Relaxed structures: LiLaTi2O6

In LiLaTi2O6, one Ti atom in 8 was replaced by Nb or Hf. All runs used one cell of 40 atoms, in which the atoms and the lattice relaxed.

LiLaTi2O6 (Pmm2), relaxed in r2SCAN:
{"group": "Pmm2", "cell": {"a": 3.875, "b": 7.747, "c": 3.947}, "sites": [["La", "1a", 0, 0, 0.9667], ["Li", "1b", 0, 0.5, 0.6487], ["O", "1c", 0.5, 0, 0.5137], ["O", "1d", 0.5, 0.5, 0.5218], ["O", "2g", 0, 0.2421, 0.514], ["O", "2h", 0.5, 0.2239, 0.0076], ["Ti", "2h", 0.5, 0.2573, 0.4628]]}

LiLaTi2O6 (Pmm2), relaxed in PBEsol:
{"group": "Pmm2", "cell": {"a": 3.859, "b": 7.72, "c": 3.919}, "sites": [["La", "1a", 0, 0, 0.9671], ["Li", "1b", 0, 0.5, 0.6494], ["O", "1c", 0.5, 0, 0.5129], ["O", "1d", 0.5, 0.5, 0.5219], ["O", "2g", 0, 0.2407, 0.5143], ["O", "2h", 0.5, 0.2227, 0.0053], ["Ti", "2h", 0.5, 0.2564, 0.4646]]}

Nb substituting for Ti in LiLaTi2O6 (Pmm2), 1 in 8, spin-polarized, relaxed in r2SCAN:
40
Lattice="0 -0.0037 7.8069 7.8253 -0.0018 3.9034 0 7.813 3.8998" pbc="T T T"
O 1.956 1.692 3.925
O 5.881 1.712 3.925
Ti 1.956 1.994 5.8
Ti 5.837 1.997 5.78
Ti 1.956 5.788 5.758
O 1.956 -0.002 5.929
O 0.005 1.883 5.874
O 3.908 1.883 5.874
O 7.811 1.932 5.901
O 1.956 3.893 5.925
O 5.854 3.903 5.931
O 0.004 5.908 5.889
O 3.908 5.908 5.889
O 1.956 7.809 5.863
Li 0.005 3.903 6.291
Li 3.908 3.903 6.291
Li 7.78 3.964 6.329
O 5.857 1.711 7.828
O 1.956 1.768 7.815
O 1.956 6.098 7.825
O 5.882 6.072 7.818
La 3.956 7.773 7.752
Nb 1.956 2.019 9.718
Ti 5.901 1.995 9.683
Ti 5.887 5.79 9.67
Ti 1.956 5.869 9.664
O 3.927 1.93 9.804
O 5.884 3.901 9.834
O 3.921 5.927 9.775
O 5.89 7.803 9.789
O 1.956 3.937 9.879
Li 3.958 3.962 10.232
La 3.948 7.768 11.631
O 1.956 6.062 11.733
O 5.856 6.07 11.722
La 7.782 7.771 11.655
Ti 5.851 5.788 13.573
O 7.817 5.926 13.678
O 5.848 7.802 13.693
La 7.79 7.766 15.534

Nb substituting for Ti in LiLaTi2O6 (Pmm2), 1 in 8, spin-polarized, relaxed in PBEsol:
40
Lattice="0 -0.0057 7.7613 7.7953 -0.0029 3.8806 0 7.7809 3.8749" pbc="T T T"
O 1.949 1.662 3.901
O 5.863 1.693 3.897
Ti 1.949 5.771 5.729
O 0.006 1.862 5.836
O 3.892 1.862 5.836
Ti 1.949 1.979 5.776
Ti 5.815 1.98 5.754
O 1.949 7.773 5.811
O 1.949 -0.002 5.908
O 7.779 1.914 5.87
O 1.949 3.875 5.893
O 5.831 3.886 5.897
O 0.004 5.894 5.851
O 3.893 5.894 5.851
Li 0.004 3.886 6.252
Li 3.893 3.886 6.252
Li 7.753 3.948 6.282
La 3.945 7.739 7.708
O 5.83 1.69 7.778
O 1.949 1.759 7.766
O 1.949 6.092 7.769
O 5.863 6.055 7.764
Ti 5.878 1.978 9.634
Ti 5.864 5.772 9.619
Ti 1.949 5.852 9.612
Nb 1.949 2 9.671
O 3.906 5.914 9.707
O 5.87 7.769 9.728
O 3.914 1.912 9.751
O 1.949 3.92 9.82
O 5.862 3.883 9.777
Li 3.94 3.945 10.162
O 5.83 6.052 11.645
La 3.93 7.733 11.565
La 7.748 7.736 11.588
O 1.949 6.033 11.656
Ti 5.829 5.769 13.5
O 7.787 5.911 13.588
O 5.823 7.766 13.608
La 7.763 7.73 15.445

Hf substituting for Ti in LiLaTi2O6 (Pmm2), 1 in 8, relaxed in r2SCAN:
40
Lattice="0 -0.0115 7.9398 7.8002 -0.0058 3.9699 0 7.8047 3.9587" pbc="T T T"
O 1.95 1.673 4.038
O 5.882 1.716 4.014
Ti 5.836 2.003 5.801
Ti 1.95 5.801 5.787
Ti 1.95 2.002 5.871
O 0.001 1.866 5.994
O 3.899 1.866 5.994
O 1.95 3.881 6.01
O 5.832 3.901 6.012
O -0.001 5.899 5.994
O 3.901 5.899 5.994
O 1.95 7.747 6.024
O 7.728 1.891 6.074
Li 0 3.907 6.466
Li 3.9 3.907 6.466
Li 7.745 3.989 6.564
La 3.924 7.772 7.816
O 1.95 1.674 7.89
O 5.818 1.711 7.984
O 1.95 6.019 7.951
O 5.86 6.042 7.954
Ti 1.95 5.833 9.746
Ti 5.867 5.792 9.749
Ti 5.864 1.998 9.771
Hf 1.95 2.023 9.862
O 1.95 7.769 9.949
O 3.972 1.886 10.044
O 5.868 3.896 9.982
O 3.915 5.925 9.95
O 5.846 7.782 9.968
O 1.95 3.994 10.102
Li 3.955 3.983 10.534
La 3.908 7.776 11.729
La 7.776 7.766 11.786
O 5.84 6.037 11.924
O 1.95 6.071 11.942
Ti 5.833 5.786 13.719
O 7.785 5.919 13.92
O 5.855 7.776 13.938
La 7.792 7.77 15.699

Hf substituting for Ti in LiLaTi2O6 (Pmm2), 1 in 8, relaxed in PBEsol:
40
Lattice="0 -0.0121 7.8943 7.7665 -0.006 3.9472 0 7.7761 3.9354" pbc="T T T"
O 1.942 1.647 4.014
O 5.864 1.699 3.983
Ti 1.942 1.989 5.841
Ti 5.81 1.988 5.772
Ti 1.942 5.785 5.755
O 0 1.847 5.961
O 3.883 1.847 5.961
O 1.942 3.866 5.976
O 5.807 3.887 5.976
O 0 5.887 5.961
O 3.883 5.887 5.961
O 1.942 7.719 5.983
O 7.695 1.875 6.053
Li 0 3.893 6.437
Li 3.884 3.893 6.437
Li 7.712 3.977 6.532
O 1.942 1.659 7.84
La 3.907 7.743 7.765
O 5.786 1.693 7.931
O 1.942 6.008 7.896
O 5.837 6.027 7.897
Ti 5.84 1.982 9.719
Ti 1.942 5.821 9.693
Ti 5.842 5.777 9.696
Hf 1.942 2.012 9.807
O 5.843 3.881 9.923
O 3.898 5.915 9.89
O 1.942 7.742 9.898
O 5.823 7.753 9.908
O 3.955 1.869 10
O 1.942 3.982 10.049
Li 3.938 3.971 10.479
La 3.891 7.744 11.657
La 7.742 7.737 11.712
O 5.813 6.021 11.844
O 1.942 6.051 11.862
Ti 5.808 5.771 13.643
O 7.752 5.909 13.837
O 5.827 7.747 13.855
La 7.758 7.738 15.604
